Computed properties of Au12In3Sn (P4/mmm)

Au12In3Sn was modelled from Ag12In3Sn (P4/mmm) by replacing Ag by Au.

Method
The geometry is from r2SCAN (our DFT code, 500 eV cutoff) under symmetry constraints. Values from the hybrid HSE06 (our DFT code), PBEsol (our DFT code) and the machine-learned potential SevenNet-l3i5 follow a separate relaxation.

Computing times, on virtual CPUs of a shared AMD EPYC server
Method | k-points | One run
r2SCAN (our DFT code) | 7×7×2 | 91 s on 1 CPU
r2SCAN (VASP) | 7×7×2 | not given
PBEsol (our DFT code) | 7×7×2 | 49 s on 1 CPU
r2SCAN+rVV10 (our DFT code) | 7×7×2 | 34 s on 2 CPUs
HSEsol (our DFT code) | 7×7×2 | 47 s on 8 CPUs
HSE06 (our DFT code) | 7×7×2 | 48 s on 8 CPUs
SevenNet-l3i5 | n/a | under 1 s on 1 CPU
One run is the wall time to compute the 16-atom cell from scratch, at fixed geometry with those k-points, plus any analysis of its bands, orbitals and charges, which differs between methods.

A machine-learned potential finds that this structure, once disturbed, distorts and gains at least 18 meV per atom. HSE06 tends to make a metal's bands too wide and its moments too large, so a GGA is often nearer to measurement. The density of states is a broadened average over interpolated bands, and can be 20% or more from the value at the Fermi level itself.

Structure
The crystal is tetragonal (P4/mmm). Its primitive cell in POSCAR format:
Au12In3Sn
1.0
4.1837 0 0
0 4.1837 0
0 0 16.9499
Au In Sn
12 3 1
Direct
0 0 0
0 0 0.5
0 0 0.2476
0 0 0.7524
0 0.5 0.1239
0 0.5 0.8761
0.5 0 0.1239
0.5 0 0.8761
0 0.5 0.3719
0 0.5 0.6281
0.5 0 0.3719
0.5 0 0.6281
0.5 0.5 0
0.5 0.5 0.2487
0.5 0.5 0.7513
0.5 0.5 0.5

Properties
Method | Formation energy (eV/atom) | Volume per atom (Å³) | Density of states within 0.4 eV of E_F (states/eV per atom) | Highest phonon at Γ (cm⁻¹)
r2SCAN | −0.079 | 18.54 | 0.32 | n/a
HSE06 | −0.100 | 18.55 | 0.27 | n/a
PBEsol | −0.094 | 18.06 | 0.34 | 138
SevenNet-l3i5 | −0.102 | 19.20 | n/a | 119

It has no band gap in r2SCAN. It has none in HSEsol or HSE06 either.

Stability
At 0 K, PBEsol finds no imaginary vibration at the zone centre, though SevenNet-l3i5 finds a vibration that is very soft or unstable.